Relaxed structures: Mn2Ge

In Mn2Ge, a fraction x of the Ge atoms was replaced by Ga. Every composition used one cell of 12 atoms with 4 of these sites, and the atoms and the lattice relaxed.

Mn2Ge (Fmmm), spin-polarized, relaxed in r2SCAN:
{"group": "Fmmm", "cell": {"a": 5.294, "b": 5.296, "c": 13.078}, "sites": [["Ge", "8i", 0, 0, 0.3654], ["Mn", "8e", 0.25, 0.25, 0], ["Mn", "8i", 0, 0, 0.1699]]}

Mn2Ge (Fmmm), spin-polarized, relaxed in PBEsol:
{"group": "Fmmm", "cell": {"a": 4.974, "b": 4.976, "c": 12.293}, "sites": [["Ge", "8i", 0, 0, 0.359], ["Mn", "8e", 0.25, 0.25, 0], ["Mn", "8i", 0, 0, 0.1623]]}

Mn8GaGe3 (Amm2), spin-polarized, unstable to distortion according to a learned potential, relaxed in PBEsol:
{"group": "Amm2", "cell": {"a": 4.935, "b": 4.937, "c": 12.383}, "sites": [["Ga", "2a", 0, 0, 0.3559], ["Ge", "2a", 0, 0, 0.642], ["Ge", "2b", 0.5, 0, 0.1414], ["Ge", "2b", 0.5, 0, 0.86], ["Mn", "2a", 0, 0, 0.1597], ["Mn", "2a", 0, 0, 0.8378], ["Mn", "2b", 0.5, 0, 0.3368], ["Mn", "2b", 0.5, 0, 0.6651], ["Mn", "8f", 0.2501, 0.2483, 0.5004]]}

Mn4GaGe (Cmcm), spin-polarized, unstable to distortion according to a learned potential, relaxed in PBEsol:
{"group": "Cmcm", "cell": {"a": 4.918, "b": 12.447, "c": 4.919}, "sites": [["Ga", "4c", 0, 0.3947, 0.25], ["Ge", "4c", 0, 0.1088, 0.25], ["Mn", "4c", 0, 0.0865, 0.75], ["Mn", "4c", 0, 0.4089, 0.75], ["Mn", "8d", 0.25, 0.25, 0]]}

Mn8Ga3Ge (Amm2), spin-polarized, relaxed in PBEsol:
{"group": "Amm2", "cell": {"a": 4.906, "b": 4.906, "c": 12.505}, "sites": [["Ga", "2a", 0, 0, 0.6435], ["Ga", "2b", 0.5, 0, 0.1446], ["Ga", "2b", 0.5, 0, 0.854], ["Ge", "2a", 0, 0, 0.3587], ["Mn", "2a", 0, 0, 0.1635], ["Mn", "2a", 0, 0, 0.8392], ["Mn", "2b", 0.5, 0, 0.3404], ["Mn", "2b", 0.5, 0, 0.6572], ["Mn", "8f", 0.2503, 0.248, 0.9997]]}

Mn2Ga (Fmmm), spin-polarized, relaxed in r2SCAN:
{"group": "Fmmm", "cell": {"a": 5.28, "b": 5.286, "c": 13.4}, "sites": [["Ga", "8i", 0, 0, 0.3625], ["Mn", "8e", 0.25, 0.25, 0], ["Mn", "8i", 0, 0, 0.1702]]}

Mn2Ga (Fmmm), spin-polarized, relaxed in PBEsol:
{"group": "Fmmm", "cell": {"a": 4.894, "b": 4.897, "c": 12.572}, "sites": [["Ga", "8i", 0, 0, 0.3553], ["Mn", "8e", 0.25, 0.25, 0], ["Mn", "8i", 0, 0, 0.1593]]}
